Relaxed structures: LiGaI4

In LiGaI4, a fraction x of the Ga atoms was replaced by Al. Every composition used one cell of 12 atoms with 2 of these sites, and the atoms and the lattice relaxed.

LiGaI4 (P-4m2), relaxed in PBE+D3(BJ) (GPAW):
{"group": "P-4m2", "cell": {"a": 4.347, "c": 10.743}, "sites": [["Ga", "1b", 0.5, 0.5, 0], ["I", "2g", 0, 0.5, 0.1474], ["I", "2g", 0, 0.5, 0.6513], ["Li", "1d", 0, 0, 0.5]]}
